Relaxed structures: Co2Cu2Al

In Co2Cu2Al, every Co atom was replaced by Ni or Pt. Each began in the structure of Co2Cu2Al, and the atoms and the lattice relaxed within its symmetry.

Co2Cu2Al (I4/mmm), spin-polarized, relaxed in HSE06 (doubtful):
{"group": "I4/mmm", "cell": {"a": 2.993, "c": 14.162}, "sites": [["Al", "2a", 0, 0, 0], ["Co", "4e", 0, 0, 0.3961], ["Cu", "4e", 0, 0, 0.2003]]}

Ni2Cu2Al (I4/mmm), relaxed in PBEsol:
{"group": "I4/mmm", "cell": {"a": 2.8, "c": 14.341}, "sites": [["Al", "2a", 0, 0, 0], ["Cu", "4e", 0, 0, 0.2008], ["Ni", "4e", 0, 0, 0.4015]]}

Pt2Cu2Al (I4/mmm), relaxed in PBEsol:
{"group": "I4/mmm", "cell": {"a": 2.846, "c": 16.27}, "sites": [["Al", "2a", 0, 0, 0], ["Cu", "4e", 0, 0, 0.2072], ["Pt", "4e", 0, 0, 0.3994]]}

Pt2Cu2Al (I4/mmm), relaxed in r2SCAN:
{"group": "I4/mmm", "cell": {"a": 2.859, "c": 16.293}, "sites": [["Al", "2a", 0, 0, 0], ["Cu", "4e", 0, 0, 0.2072], ["Pt", "4e", 0, 0, 0.4]]}

Pt2Cu2Al (I4/mmm), relaxed in HSE06:
{"group": "I4/mmm", "cell": {"a": 2.869, "c": 16.355}, "sites": [["Al", "2a", 0, 0, 0], ["Cu", "4e", 0, 0, 0.2054], ["Pt", "4e", 0, 0, 0.4022]]}

Pt2Cu2Al (I4/mmm), held on the lattice of Co2Cu2Al, relaxed in PBEsol:
{"group": "I4/mmm", "cell": {"a": 2.799, "c": 14.214}, "sites": [["Al", "2a", 0, 0, 0], ["Cu", "4e", 0, 0, 0.2104], ["Pt", "4e", 0, 0, 0.3982]]}

Pt2Cu2Al (I4/mmm), held on the lattice of Co2Cu2Al, relaxed in r2SCAN (doubtful: it relaxed to a cell whose proportions differ from the given one's by over 8%):
{"group": "I4/mmm", "cell": {"a": 2.725, "c": 15.807}, "sites": [["Al", "2a", 0, 0, 0], ["Cu", "4e", 0, 0, 0.2083], ["Pt", "4e", 0, 0, 0.3985]]}

Pt2Cu2Al (I4/mmm), held on the lattice of Co2Cu2Al, relaxed in HSE06:
{"group": "I4/mmm", "cell": {"a": 2.993, "c": 14.172}, "sites": [["Al", "2a", 0, 0, 0], ["Cu", "4e", 0, 0, 0.2093], ["Pt", "4e", 0, 0, 0.3994]]}
